Relaxed structures: TaNbPt2Se6Te2

In TaNbPt2Se6Te2, every Pt atom was replaced by Zr, Sn, Hf or W. Each began in the structure of TaNbPt2Se6Te2, and the atoms and the lattice relaxed within its symmetry.

TaNbPt2Se6Te2 (P3m1), relaxed in r2SCAN+rVV10:
{"group": "P3m1", "cell": {"a": 3.654, "c": 48.747}, "sites": [["Nb", "1a", 0, 0, 0.2458], ["Nb", "1a", 0, 0, 0.4951], ["Pt", "1a", 0, 0, 0.1278], ["Pt", "1a", 0, 0, 0.3771], ["Pt", "1a", 0, 0, 0.6265], ["Pt", "1a", 0, 0, 0.8772], ["Se", "1b", "1/3", "2/3", 0.1553], ["Se", "1b", "1/3", "2/3", 0.4046], ["Se", "1b", "1/3", "2/3", 0.654], ["Se", "1b", "1/3", "2/3", 0.9047], ["Se", "1c", "2/3", "1/3", 0.1003], ["Se", "1c", "2/3", "1/3", 0.2141], ["Se", "1c", "2/3", "1/3", 0.3496], ["Se", "1c", "2/3", "1/3", 0.4635], ["Se", "1c", "2/3", "1/3", 0.599], ["Se", "1c", "2/3", "1/3", 0.7142], ["Se", "1c", "2/3", "1/3", 0.8497], ["Se", "1c", "2/3", "1/3", 0.9648], ["Ta", "1a", 0, 0, 0.7456], ["Ta", "1a", 0, 0, 0.9963], ["Te", "1b", "1/3", "2/3", 0.0341], ["Te", "1b", "1/3", "2/3", 0.284], ["Te", "1b", "1/3", "2/3", 0.5333], ["Te", "1b", "1/3", "2/3", 0.7834]]}

TaNbPt2Se6Te2 (P3m1), relaxed in rVV10:
{"group": "P3m1", "cell": {"a": 3.725, "c": 48.317}, "sites": [["Nb", "1a", 0, 0, 0.2461], ["Nb", "1a", 0, 0, 0.4954], ["Pt", "1a", 0, 0, 0.1276], ["Pt", "1a", 0, 0, 0.3768], ["Pt", "1a", 0, 0, 0.6262], ["Pt", "1a", 0, 0, 0.8769], ["Se", "1b", "1/3", "2/3", 0.1559], ["Se", "1b", "1/3", "2/3", 0.4052], ["Se", "1b", "1/3", "2/3", 0.6545], ["Se", "1b", "1/3", "2/3", 0.9052], ["Se", "1c", "2/3", "1/3", 0.0992], ["Se", "1c", "2/3", "1/3", 0.2137], ["Se", "1c", "2/3", "1/3", 0.3485], ["Se", "1c", "2/3", "1/3", 0.4631], ["Se", "1c", "2/3", "1/3", 0.5979], ["Se", "1c", "2/3", "1/3", 0.7136], ["Se", "1c", "2/3", "1/3", 0.8486], ["Se", "1c", "2/3", "1/3", 0.9643], ["Ta", "1a", 0, 0, 0.7458], ["Ta", "1a", 0, 0, 0.9965], ["Te", "1b", "1/3", "2/3", 0.0351], ["Te", "1b", "1/3", "2/3", 0.2851], ["Te", "1b", "1/3", "2/3", 0.5344], ["Te", "1b", "1/3", "2/3", 0.7844]]}

TaNbZr2Se6Te2 (P3m1), relaxed in rVV10:
{"group": "P3m1", "cell": {"a": 3.727, "c": 51.037}, "sites": [["Nb", "1a", 0, 0, 0.2464], ["Nb", "1a", 0, 0, 0.4962], ["Se", "1b", "1/3", "2/3", 0.1587], ["Se", "1b", "1/3", "2/3", 0.4086], ["Se", "1b", "1/3", "2/3", 0.6586], ["Se", "1b", "1/3", "2/3", 0.9087], ["Se", "1c", "2/3", "1/3", 0.0942], ["Se", "1c", "2/3", "1/3", 0.2159], ["Se", "1c", "2/3", "1/3", 0.3441], ["Se", "1c", "2/3", "1/3", 0.4658], ["Se", "1c", "2/3", "1/3", 0.5941], ["Se", "1c", "2/3", "1/3", 0.7163], ["Se", "1c", "2/3", "1/3", 0.8442], ["Se", "1c", "2/3", "1/3", 0.9664], ["Ta", "1a", 0, 0, 0.7466], ["Ta", "1a", 0, 0, 0.9967], ["Te", "1b", "1/3", "2/3", 0.0334], ["Te", "1b", "1/3", "2/3", 0.2833], ["Te", "1b", "1/3", "2/3", 0.5332], ["Te", "1b", "1/3", "2/3", 0.7832], ["Zr", "1a", 0, 0, 0.1265], ["Zr", "1a", 0, 0, 0.3764], ["Zr", "1a", 0, 0, 0.6263], ["Zr", "1a", 0, 0, 0.8765]]}

TaNbSn2Se6Te2 (P3m1), relaxed in rVV10:
{"group": "P3m1", "cell": {"a": 3.79, "c": 50.592}, "sites": [["Nb", "1a", 0, 0, 0.2465], ["Nb", "1a", 0, 0, 0.4959], ["Se", "1b", "1/3", "2/3", 0.1597], ["Se", "1b", "1/3", "2/3", 0.4091], ["Se", "1b", "1/3", "2/3", 0.6587], ["Se", "1b", "1/3", "2/3", 0.9093], ["Se", "1c", "2/3", "1/3", 0.0941], ["Se", "1c", "2/3", "1/3", 0.2163], ["Se", "1c", "2/3", "1/3", 0.3435], ["Se", "1c", "2/3", "1/3", 0.4657], ["Se", "1c", "2/3", "1/3", 0.5931], ["Se", "1c", "2/3", "1/3", 0.7163], ["Se", "1c", "2/3", "1/3", 0.8436], ["Se", "1c", "2/3", "1/3", 0.9669], ["Sn", "1a", 0, 0, 0.127], ["Sn", "1a", 0, 0, 0.3765], ["Sn", "1a", 0, 0, 0.626], ["Sn", "1a", 0, 0, 0.8766], ["Ta", "1a", 0, 0, 0.7463], ["Ta", "1a", 0, 0, 0.9969], ["Te", "1b", "1/3", "2/3", 0.0333], ["Te", "1b", "1/3", "2/3", 0.2832], ["Te", "1b", "1/3", "2/3", 0.5327], ["Te", "1b", "1/3", "2/3", 0.7828]]}

TaNbHf2Se6Te2 (P3m1), relaxed in rVV10:
{"group": "P3m1", "cell": {"a": 3.716, "c": 51.227}, "sites": [["Hf", "1a", 0, 0, 0.1266], ["Hf", "1a", 0, 0, 0.3765], ["Hf", "1a", 0, 0, 0.6265], ["Hf", "1a", 0, 0, 0.8766], ["Nb", "1a", 0, 0, 0.2462], ["Nb", "1a", 0, 0, 0.4961], ["Se", "1b", "1/3", "2/3", 0.1583], ["Se", "1b", "1/3", "2/3", 0.4082], ["Se", "1b", "1/3", "2/3", 0.6582], ["Se", "1b", "1/3", "2/3", 0.9083], ["Se", "1c", "2/3", "1/3", 0.0948], ["Se", "1c", "2/3", "1/3", 0.2158], ["Se", "1c", "2/3", "1/3", 0.3448], ["Se", "1c", "2/3", "1/3", 0.4657], ["Se", "1c", "2/3", "1/3", 0.5948], ["Se", "1c", "2/3", "1/3", 0.7162], ["Se", "1c", "2/3", "1/3", 0.8448], ["Se", "1c", "2/3", "1/3", 0.9663], ["Ta", "1a", 0, 0, 0.7465], ["Ta", "1a", 0, 0, 0.9965], ["Te", "1b", "1/3", "2/3", 0.0331], ["Te", "1b", "1/3", "2/3", 0.2831], ["Te", "1b", "1/3", "2/3", 0.533], ["Te", "1b", "1/3", "2/3", 0.783]]}

TaNbW2Se6Te2 (P3m1), unstable to distortion according to a learned potential, relaxed in rVV10:
{"group": "P3m1", "cell": {"a": 3.517, "c": 52.247}, "sites": [["Nb", "1a", 0, 0, 0.2461], ["Nb", "1a", 0, 0, 0.4959], ["Se", "1b", "1/3", "2/3", 0.1583], ["Se", "1b", "1/3", "2/3", 0.4081], ["Se", "1b", "1/3", "2/3", 0.658], ["Se", "1b", "1/3", "2/3", 0.9081], ["Se", "1c", "2/3", "1/3", 0.0958], ["Se", "1c", "2/3", "1/3", 0.2143], ["Se", "1c", "2/3", "1/3", 0.3457], ["Se", "1c", "2/3", "1/3", 0.4641], ["Se", "1c", "2/3", "1/3", 0.5955], ["Se", "1c", "2/3", "1/3", 0.7146], ["Se", "1c", "2/3", "1/3", 0.8456], ["Se", "1c", "2/3", "1/3", 0.9648], ["Ta", "1a", 0, 0, 0.7462], ["Ta", "1a", 0, 0, 0.9964], ["Te", "1b", "1/3", "2/3", 0.0338], ["Te", "1b", "1/3", "2/3", 0.2838], ["Te", "1b", "1/3", "2/3", 0.5336], ["Te", "1b", "1/3", "2/3", 0.7836], ["W", "1a", 0, 0, 0.1271], ["W", "1a", 0, 0, 0.3769], ["W", "1a", 0, 0, 0.6267], ["W", "1a", 0, 0, 0.8769]]}

TaNbZr2Se6Te2 (P3m1), held on the lattice of TaNbPt2Se6Te2, relaxed in r2SCAN+rVV10:
{"group": "P3m1", "cell": {"a": 3.654, "c": 48.742}, "sites": [["Nb", "1a", 0, 0, 0.2464], ["Nb", "1a", 0, 0, 0.4964], ["Se", "1b", "1/3", "2/3", 0.1594], ["Se", "1b", "1/3", "2/3", 0.4095], ["Se", "1b", "1/3", "2/3", 0.6596], ["Se", "1b", "1/3", "2/3", 0.9095], ["Se", "1c", "2/3", "1/3", 0.093], ["Se", "1c", "2/3", "1/3", 0.2151], ["Se", "1c", "2/3", "1/3", 0.3431], ["Se", "1c", "2/3", "1/3", 0.4652], ["Se", "1c", "2/3", "1/3", 0.5932], ["Se", "1c", "2/3", "1/3", 0.7155], ["Se", "1c", "2/3", "1/3", 0.8431], ["Se", "1c", "2/3", "1/3", 0.9655], ["Ta", "1a", 0, 0, 0.7466], ["Ta", "1a", 0, 0, 0.9966], ["Te", "1b", "1/3", "2/3", 0.0341], ["Te", "1b", "1/3", "2/3", 0.2843], ["Te", "1b", "1/3", "2/3", 0.5343], ["Te", "1b", "1/3", "2/3", 0.7842], ["Zr", "1a", 0, 0, 0.1263], ["Zr", "1a", 0, 0, 0.3764], ["Zr", "1a", 0, 0, 0.6264], ["Zr", "1a", 0, 0, 0.8764]]}

TaNbZr2Se6Te2 (P3m1), held on the lattice of TaNbPt2Se6Te2, relaxed in rVV10:
{"group": "P3m1", "cell": {"a": 3.725, "c": 48.319}, "sites": [["Nb", "1a", 0, 0, 0.2464], ["Nb", "1a", 0, 0, 0.4964], ["Se", "1b", "1/3", "2/3", 0.1599], ["Se", "1b", "1/3", "2/3", 0.4099], ["Se", "1b", "1/3", "2/3", 0.66], ["Se", "1b", "1/3", "2/3", 0.91], ["Se", "1c", "2/3", "1/3", 0.0926], ["Se", "1c", "2/3", "1/3", 0.2146], ["Se", "1c", "2/3", "1/3", 0.3426], ["Se", "1c", "2/3", "1/3", 0.4646], ["Se", "1c", "2/3", "1/3", 0.5927], ["Se", "1c", "2/3", "1/3", 0.7149], ["Se", "1c", "2/3", "1/3", 0.8427], ["Se", "1c", "2/3", "1/3", 0.9649], ["Ta", "1a", 0, 0, 0.7465], ["Ta", "1a", 0, 0, 0.9965], ["Te", "1b", "1/3", "2/3", 0.0347], ["Te", "1b", "1/3", "2/3", 0.2849], ["Te", "1b", "1/3", "2/3", 0.5349], ["Te", "1b", "1/3", "2/3", 0.7847], ["Zr", "1a", 0, 0, 0.1264], ["Zr", "1a", 0, 0, 0.3763], ["Zr", "1a", 0, 0, 0.6264], ["Zr", "1a", 0, 0, 0.8764]]}
